Relaxed structures: KCl

In KCl, a fraction x of the Cl atoms was replaced by F. Every composition used one cell of 8 atoms with 4 of these sites, and the atoms and the lattice relaxed.

K4Cl3F (Pm-3m), unstable to distortion according to a learned potential, relaxed in PBE (VASP):
{"group": "Pm-3m", "cell": {"a": 6.222}, "sites": [["Cl", "3d", 0, 0, 0.5], ["F", "1b", 0.5, 0.5, 0.5], ["K", "1a", 0, 0, 0], ["K", "3c", 0, 0.5, 0.5]]}

K4Cl3F (Pm-3m), unstable to distortion according to a learned potential, relaxed in LDA (CP2K):
{"group": "Pm-3m", "cell": {"a": 5.949}, "sites": [["Cl", "3d", 0, 0, 0.5], ["F", "1b", 0.5, 0.5, 0.5], ["K", "1a", 0, 0, 0], ["K", "3c", 0, 0.5, 0.5]]}

K2ClF (P4/mmm), relaxed in PBEsol (Quantum ESPRESSO):
{"group": "P4/mmm", "cell": {"a": 4.158, "c": 5.882}, "sites": [["Cl", "1c", 0.5, 0.5, 0], ["F", "1b", 0, 0, 0.5], ["K", "1a", 0, 0, 0], ["K", "1d", 0.5, 0.5, 0.5]]}

K2ClF (P4/mmm), relaxed in LDA (CP2K):
{"group": "P4/mmm", "cell": {"a": 4.072, "c": 5.764}, "sites": [["Cl", "1c", 0.5, 0.5, 0], ["F", "1b", 0, 0, 0.5], ["K", "1a", 0, 0, 0], ["K", "1d", 0.5, 0.5, 0.5]]}

K4ClF3 (Pm-3m), relaxed in PBE (VASP):
{"group": "Pm-3m", "cell": {"a": 5.765}, "sites": [["Cl", "1a", 0, 0, 0], ["F", "3c", 0, 0.5, 0.5], ["K", "1b", 0.5, 0.5, 0.5], ["K", "3d", 0, 0, 0.5]]}

K4ClF3 (Pm-3m), relaxed in LDA (CP2K):
{"group": "Pm-3m", "cell": {"a": 5.511}, "sites": [["Cl", "1a", 0, 0, 0], ["F", "3c", 0, 0.5, 0.5], ["K", "1b", 0.5, 0.5, 0.5], ["K", "3d", 0, 0, 0.5]]}
